Relaxed structures: TiPtSTe3

In TiPtSTe3, one S atom in 4 was replaced by N or P. All runs used one cell of 24 atoms, in which the atoms and the lattice relaxed.

TiPtSTe3 (P3m1), spin-polarized, relaxed in HSE06+D3(BJ):
{"group": "P3m1", "cell": {"a": 3.803, "c": 11.013}, "sites": [["Pt", "1b", "1/3", "2/3", 0.0016], ["S", "1c", "2/3", "1/3", 0.3787], ["Te", "1a", 0, 0, 0.1335], ["Te", "1a", 0, 0, 0.635], ["Te", "1c", "2/3", "1/3", 0.8723], ["Ti", "1b", "1/3", "2/3", 0.479]]}

N substituting for S in TiPtSTe3 (P3m1), 1 in 4, spin-polarized, relaxed in r2SCAN+D3(BJ):
{"group": "P3m1", "cell": {"a": 7.642, "c": 11.525}, "sites": [["N", "1a", 0, 0, 0.4221], ["Pt", "1b", "1/3", "2/3", 0.0068], ["Pt", "3d", 0.3332, 0.1666, 0.0032], ["S", "3d", 0.001, 0.5005, 0.3808], ["Te", "1a", 0, 0, 0.8767], ["Te", "1c", "2/3", "1/3", 0.1319], ["Te", "1c", "2/3", "1/3", 0.6129], ["Te", "3d", 0.0001, 0.5001, 0.8777], ["Te", "3d", 0.1646, 0.3292, 0.1338], ["Te", "3d", 0.1689, 0.3379, 0.6272], ["Ti", "1b", "1/3", "2/3", 0.4652], ["Ti", "3d", 0.2829, 0.1415, 0.4721]]}

N substituting for S in TiPtSTe3 (P3m1), 1 in 4, spin-polarized, relaxed in rVV10:
{"group": "P3m1", "cell": {"a": 7.769, "c": 11.662}, "sites": [["N", "1a", 0, 0, 0.4207], ["Pt", "1b", "1/3", "2/3", 0.0089], ["Pt", "3d", 0.3332, 0.1666, 0.0051], ["S", "3d", 0.001, 0.5005, 0.3794], ["Te", "1a", 0, 0, 0.8762], ["Te", "1c", "2/3", "1/3", 0.1358], ["Te", "1c", "2/3", "1/3", 0.6119], ["Te", "3d", 0, 0.5, 0.8773], ["Te", "3d", 0.1644, 0.3287, 0.1378], ["Te", "3d", 0.1692, 0.3384, 0.6255], ["Ti", "1b", "1/3", "2/3", 0.4608], ["Ti", "3d", 0.2805, 0.1403, 0.4702]]}

P substituting for S in TiPtSTe3 (P3m1), 1 in 4, spin-polarized, relaxed in r2SCAN+D3(BJ):
{"group": "P3m1", "cell": {"a": 7.711, "c": 11.492}, "sites": [["P", "1a", 0, 0, 0.3805], ["Pt", "1b", "1/3", "2/3", 0.0016], ["Pt", "3d", 0.3333, 0.1667, 0.0026], ["S", "3d", 0.0027, 0.5013, 0.3846], ["Te", "1a", 0, 0, 0.8782], ["Te", "1c", "2/3", "1/3", 0.1299], ["Te", "1c", "2/3", "1/3", 0.6292], ["Te", "3d", 0.1661, 0.3323, 0.6294], ["Te", "3d", 0.1668, 0.3336, 0.13], ["Te", "3d", 0.5003, 0.0006, 0.8774], ["Ti", "1b", "1/3", "2/3", 0.4767], ["Ti", "3d", 0.3282, 0.1641, 0.4773]]}

P substituting for S in TiPtSTe3 (P3m1), 1 in 4, spin-polarized, relaxed in rVV10:
{"group": "P3m1", "cell": {"a": 7.839, "c": 11.631}, "sites": [["P", "1a", 0, 0, 0.3801], ["Pt", "1b", "1/3", "2/3", 0.0027], ["Pt", "3d", 0.3334, 0.1667, 0.0039], ["S", "3d", 0.0025, 0.5012, 0.3842], ["Te", "1a", 0, 0, 0.8773], ["Te", "1c", "2/3", "1/3", 0.1332], ["Te", "1c", "2/3", "1/3", 0.6282], ["Te", "3d", 0.1661, 0.3321, 0.6286], ["Te", "3d", 0.1669, 0.3337, 0.1331], ["Te", "3d", 0.5004, 0.0007, 0.8764], ["Ti", "1b", "1/3", "2/3", 0.4744], ["Ti", "3d", 0.3282, 0.1641, 0.4752]]}
